Relaxed structures: YRu3AlSn

Biaxial strain was applied to YRu3AlSn in the (0001) plane. Positive strain is tensile. The atoms and the rest of the lattice relaxed, so that the only stress is the imposed one.

YRu3AlSn (P63/mmc), unstable to distortion according to a learned potential, relaxed in r2SCAN+D3(BJ)-ATM:
{"group": "P6_3/mmc", "cell": {"a": 5.567, "c": 8.055}, "sites": [["Al", "2d", "1/3", "2/3", 0.75], ["Ru", "6g", 0, 0.5, 0], ["Sn", "2c", "1/3", "2/3", 0.25], ["Y", "2b", 0, 0, 0.25]]}

YRu3AlSn (P63/mmc), +1.2% biaxial strain in the (0001) plane, relaxed in r2SCAN:
{"group": "P6_3/mmc", "cell": {"a": 5.649, "c": 8.004}, "sites": [["Al", "2d", "1/3", "2/3", 0.75], ["Ru", "6g", 0, 0.5, 0], ["Sn", "2c", "1/3", "2/3", 0.25], ["Y", "2b", 0, 0, 0.25]]}

YRu3AlSn (P63/mmc), +1.2% biaxial strain in the (0001) plane, relaxed in PBEsol:
{"group": "P6_3/mmc", "cell": {"a": 5.596, "c": 8.017}, "sites": [["Al", "2d", "1/3", "2/3", 0.75], ["Ru", "6g", 0, 0.5, 0], ["Sn", "2c", "1/3", "2/3", 0.25], ["Y", "2b", 0, 0, 0.25]]}

YRu3AlSn (P63/mmc), +1.2% biaxial strain in the (0001) plane, relaxed in r2SCAN+D3(BJ)-ATM:
{"group": "P6_3/mmc", "cell": {"a": 5.634, "c": 7.987}, "sites": [["Al", "2d", "1/3", "2/3", 0.75], ["Ru", "6g", 0, 0.5, 0], ["Sn", "2c", "1/3", "2/3", 0.25], ["Y", "2b", 0, 0, 0.25]]}

YRu3AlSn (P63/mmc), +2.4% biaxial strain in the (0001) plane, relaxed in r2SCAN:
{"group": "P6_3/mmc", "cell": {"a": 5.716, "c": 7.939}, "sites": [["Al", "2d", "1/3", "2/3", 0.75], ["Ru", "6g", 0, 0.5, 0], ["Sn", "2c", "1/3", "2/3", 0.25], ["Y", "2b", 0, 0, 0.25]]}

YRu3AlSn (P63/mmc), +2.4% biaxial strain in the (0001) plane, relaxed in PBEsol:
{"group": "P6_3/mmc", "cell": {"a": 5.662, "c": 7.951}, "sites": [["Al", "2d", "1/3", "2/3", 0.75], ["Ru", "6g", 0, 0.5, 0], ["Sn", "2c", "1/3", "2/3", 0.25], ["Y", "2b", 0, 0, 0.25]]}

YRu3AlSn (P63/mmc), +2.4% biaxial strain in the (0001) plane, relaxed in r2SCAN+D3(BJ)-ATM:
{"group": "P6_3/mmc", "cell": {"a": 5.7, "c": 7.923}, "sites": [["Al", "2d", "1/3", "2/3", 0.75], ["Ru", "6g", 0, 0.5, 0], ["Sn", "2c", "1/3", "2/3", 0.25], ["Y", "2b", 0, 0, 0.25]]}

YRu3AlSn (P63/mmc), +3.6% biaxial strain in the (0001) plane, relaxed in r2SCAN:
{"group": "P6_3/mmc", "cell": {"a": 5.783, "c": 7.871}, "sites": [["Al", "2d", "1/3", "2/3", 0.75], ["Ru", "6g", 0, 0.5, 0], ["Sn", "2c", "1/3", "2/3", 0.25], ["Y", "2b", 0, 0, 0.25]]}

YRu3AlSn (P63/mmc), +3.6% biaxial strain in the (0001) plane, relaxed in PBEsol:
{"group": "P6_3/mmc", "cell": {"a": 5.728, "c": 7.886}, "sites": [["Al", "2d", "1/3", "2/3", 0.75], ["Ru", "6g", 0, 0.5, 0], ["Sn", "2c", "1/3", "2/3", 0.25], ["Y", "2b", 0, 0, 0.25]]}

YRu3AlSn (P63/mmc), +3.6% biaxial strain in the (0001) plane, relaxed in r2SCAN+D3(BJ)-ATM:
{"group": "P6_3/mmc", "cell": {"a": 5.767, "c": 7.856}, "sites": [["Al", "2d", "1/3", "2/3", 0.75], ["Ru", "6g", 0, 0.5, 0], ["Sn", "2c", "1/3", "2/3", 0.25], ["Y", "2b", 0, 0, 0.25]]}

YRu3AlSn (P63/mmc), +3.6% biaxial strain in the (0001) plane, other dimensions held, relaxed in r2SCAN:
{"group": "P6_3/mmc", "cell": {"a": 5.783, "c": 8.073}, "sites": [["Al", "2d", "1/3", "2/3", 0.75], ["Ru", "6g", 0, 0.5, 0], ["Sn", "2c", "1/3", "2/3", 0.25], ["Y", "2b", 0, 0, 0.25]]}

YRu3AlSn (P63/mmc), +3.6% biaxial strain in the (0001) plane, other dimensions held, relaxed in PBEsol:
{"group": "P6_3/mmc", "cell": {"a": 5.728, "c": 8.092}, "sites": [["Al", "2d", "1/3", "2/3", 0.75], ["Ru", "6g", 0, 0.5, 0], ["Sn", "2c", "1/3", "2/3", 0.25], ["Y", "2b", 0, 0, 0.25]]}

YRu3AlSn (P63/mmc), +3.6% biaxial strain in the (0001) plane, other dimensions held, relaxed in r2SCAN+D3(BJ)-ATM:
{"group": "P6_3/mmc", "cell": {"a": 5.767, "c": 8.055}, "sites": [["Al", "2d", "1/3", "2/3", 0.75], ["Ru", "6g", 0, 0.5, 0], ["Sn", "2c", "1/3", "2/3", 0.25], ["Y", "2b", 0, 0, 0.25]]}
